Relaxed structures: BaLa2Co

Films of BaLa2Co were cut with (10-10) or (11-20) faces. Each has the bulk's composition, and bare surfaces. Indices refer to the conventional cell of the ordered crystal (P-3m1). The in-plane lattice was held at the bulk's, and all atoms relaxed.

BaLa2Co (P-3m1), relaxed in r2SCAN+rVV10 (our DFT code):
{"group": "P-3m1", "cell": {"a": 4.107, "c": 9.819}, "sites": [["Ba", "1a", 0, 0, 0], ["Co", "1b", 0, 0, 0.5], ["La", "2d", "1/3", "2/3", 0.3546]]}

BaLa2Co (P-3m1), relaxed in AM05 (SIESTA):
{"group": "P-3m1", "cell": {"a": 4.037, "c": 9.597}, "sites": [["Ba", "1a", 0, 0, 0], ["Co", "1b", 0, 0, 0.5], ["La", "2d", "1/3", "2/3", 0.3495]]}

The (10-10) surface of BaLa2Co (P-3m1), 10.5 Å film, relaxed in r2SCAN (our DFT code):
12
Lattice="4.1396 0 0 0 9.9646 0 0 0 22.3647" pbc="T T F"
La 0 5.051 6.289
Ba 2.07 9.06 6.955
Co 2.07 5.826 7.603
La 0 6.703 9.324
La 2.07 3.717 9.556
Ba 0 0 11.182
Co 0 4.982 11.182
La 2.07 6.247 12.808
La 0 3.262 13.04
Co 2.07 4.139 14.762
Ba 2.07 0.905 15.41
La 0 4.914 16.075

The (10-10) surface of BaLa2Co (P-3m1), 10.5 Å film, relaxed in PBEsol (our DFT code):
12
Lattice="4.055 0 0 0 9.6476 0 0 0 22.3647" pbc="T T F"
La 0 4.821 6.371
Ba 2.028 8.824 7.029
Co 2.028 5.646 7.687
La 0 6.552 9.332
La 2.028 3.577 9.614
Ba 0 0 11.182
Co 0 4.824 11.182
La 2.028 6.071 12.751
La 0 3.096 13.032
Co 2.028 4.002 14.678
Ba 2.028 0.824 15.336
La 0 4.826 15.994

The (10-10) surface of BaLa2Co (P-3m1), 10.5 Å film, relaxed in r2SCAN+rVV10 (our DFT code):
12
Lattice="4.107 0 0 0 9.8208 0 0 0 22.3647" pbc="T T F"
La 0 4.938 6.306
Ba 2.053 9.009 6.989
Co 2.053 5.732 7.612
La 0 6.614 9.316
La 2.053 3.624 9.566
Ba 0 0 11.182
Co 0 4.91 11.182
La 2.053 6.197 12.799
La 0 3.206 13.049
Co 2.053 4.089 14.753
Ba 2.053 0.812 15.376
La 0 4.883 16.058

The (10-10) surface of BaLa2Co (P-3m1), 10.5 Å film, relaxed in AM05 (SIESTA):
12
Lattice="4.0366 0 0 0 9.5997 0 0 0 22.3647" pbc="T T F"
La 0 4.763 6.402
Ba 2.018 8.951 7.195
Co 2.018 5.616 7.686
La 0 6.528 9.355
La 2.018 3.506 9.594
Ba 0 0 11.182
Co 0 4.8 11.182
La 2.018 6.094 12.77
La 0 3.071 13.01
Co 2.018 3.984 14.678
Ba 2.018 0.649 15.169
La 0 4.837 15.963

The (11-20) surface of BaLa2Co (P-3m1), 10.1 Å film, relaxed in r2SCAN (our DFT code):
20
Lattice="9.9646 0 0 0 7.1699 0 0 0 21.1101" pbc="T T F"
Ba 0 3.585 5.838
Co 4.982 3.585 6.625
La 6.32 1.414 6.658
La 3.645 5.756 6.658
Ba 0 0 8.34
Co 4.982 0 8.408
La 3.479 2.397 8.499
La 6.486 4.773 8.499
La 6.416 1.217 10.555
Ba 0 3.585 10.555
Co 4.982 3.585 10.555
La 3.549 5.953 10.555
La 3.479 2.397 12.611
La 6.486 4.773 12.611
Co 4.982 0 12.702
Ba 0 0 12.77
La 6.32 1.414 14.452
Co 4.982 3.585 14.485
La 3.645 5.756 14.452
Ba 0 3.585 15.272

The (11-20) surface of BaLa2Co (P-3m1), 10.1 Å film, relaxed in PBEsol (our DFT code):
20
Lattice="9.6476 0 0 0 7.0235 0 0 0 21.1101" pbc="T T F"
Ba 0 3.512 6.038
La 6.17 1.325 6.707
Co 4.824 3.512 6.689
La 3.477 5.699 6.707
Ba 0 0 8.444
Co 4.824 0 8.476
La 3.341 2.373 8.535
La 6.307 4.65 8.535
La 6.261 1.186 10.555
Ba 0 3.512 10.555
Co 4.824 3.512 10.555
La 3.387 5.837 10.555
Co 4.824 0 12.634
La 3.341 2.373 12.575
La 6.307 4.65 12.575
Ba 0 0 12.666
La 6.17 1.325 14.403
Co 4.824 3.512 14.421
La 3.477 5.699 14.403
Ba 0 3.512 15.072

The (11-20) surface of BaLa2Co (P-3m1), 10.1 Å film, relaxed in r2SCAN+rVV10 (our DFT code):
20
Lattice="9.8208 0 0 0 7.1135 0 0 0 21.1101" pbc="T T F"
Ba 0 3.557 5.831
Co 4.91 3.557 6.624
La 6.243 1.389 6.663
La 3.578 5.725 6.663
Ba 0 0 8.361
Co 4.91 0 8.432
La 3.41 2.391 8.51
La 6.411 4.723 8.51
La 6.351 1.192 10.555
Ba 0 3.557 10.555
Co 4.91 3.557 10.555
La 3.47 5.921 10.555
La 3.41 2.391 12.6
La 6.411 4.723 12.6
Ba 0 0 12.75
Co 4.91 0 12.678
La 6.243 1.389 14.447
La 3.578 5.725 14.447
Co 4.91 3.557 14.486
Ba 0 3.557 15.279

The (11-20) surface of BaLa2Co (P-3m1), 10.1 Å film, relaxed in AM05 (SIESTA):
20
Lattice="9.5997 0 0 0 6.9916 0 0 0 21.1101" pbc="T T F"
Ba 0 3.496 6.188
La 6.172 1.28 6.73
Co 4.8 3.496 6.71
La 3.428 5.712 6.73
Ba 0 0 8.478
Co 4.8 0 8.486
La 3.296 2.382 8.542
La 6.303 4.61 8.542
La 6.26 1.181 10.555
Ba 0 3.496 10.555
Co 4.8 3.496 10.555
La 3.34 5.811 10.555
Ba 0 0 12.632
Co 4.8 0 12.624
La 3.296 2.382 12.568
La 6.303 4.61 12.568
La 6.172 1.28 14.38
Co 4.8 3.496 14.4
La 3.428 5.712 14.38
Ba 0 3.496 14.922
